Relaxed structures: MgSiO3

In MgSiO3, one Mg atom in 6 was replaced by Cu or Ag. All runs used one cell of 30 atoms, in which the atoms and the lattice relaxed.

Cu substituting for Mg in MgSiO3 (C2/m), 1 in 6, spin-polarized, relaxed in PBE (VASP):
30
Lattice="-1.4045 0 6.3606 -5.3997 -4.1781 0.2119 5.3997 -4.1781 -0.2119" pbc="T T T"
Cu 4.915 -4.178 0.046
O 1.891 -5.632 0.997
O 1.891 -2.724 0.997
Mg -1.573 -5.648 1.184
O -3.424 -4.178 1.222
Mg -1.573 -2.708 1.184
O -0.286 -4.178 1.45
O -0.293 -7.015 1.541
O -0.293 -1.342 1.541
Si 1.292 -4.178 1.961
Si 1.263 -6.952 2.076
Si 1.263 -1.404 2.076
O 2.875 -4.178 2.93
O -2.429 -5.588 3.162
O -2.429 -2.768 3.162
O 0.987 -5.623 3.268
O 0.987 -2.733 3.268
O -4.326 -4.178 3.483
Si 2.634 -5.554 4.08
Si 2.634 -2.802 4.08
Si -2.659 -4.178 4.348
O -1.156 -4.178 4.968
O -1.254 -7.026 5.056
O 1.87 -4.178 5.122
O -1.254 -1.331 5.056
Mg 0.106 -5.579 5.287
Mg -5.168 -4.178 5.321
Mg 0.106 -2.778 5.287
O -3.431 -5.564 5.416
O -3.431 -2.793 5.416

Ag substituting for Mg in MgSiO3 (C2/m), 1 in 6, spin-polarized, relaxed in PBE (VASP):
30
Lattice="-1.3947 0 6.3196 -5.4634 -4.2381 0.1877 5.4634 -4.2381 -0.1877" pbc="T T T"
Ag 3.999 -4.238 0.85
O 1.964 -5.671 0.964
O 1.964 -2.805 0.964
Mg -1.514 -5.662 1.119
Mg -1.514 -2.815 1.119
O -3.44 -4.238 1.166
O -0.147 -6.975 1.451
O -0.245 -4.238 1.465
O -0.147 -1.501 1.451
Si 1.305 -4.238 2.022
Si -4.093 -5.651 2.25
Si -4.093 -2.825 2.25
O 2.935 -4.238 2.922
O -2.456 -5.655 3.077
O -2.456 -2.821 3.077
O 1.077 -5.687 3.25
O 1.077 -2.789 3.25
O -4.365 -4.238 3.44
Si -2.721 -7.079 4.285
Si -2.697 -4.238 4.317
Si -2.721 -1.398 4.285
O -1.192 -7.074 4.896
O -1.165 -4.238 4.89
O -1.192 -1.402 4.896
O 1.95 -4.238 5.058
Mg 0.104 -5.655 5.173
Mg 0.104 -2.822 5.173
O -3.402 -5.641 5.361
Mg -5.363 -4.238 5.386
O -3.402 -2.835 5.361
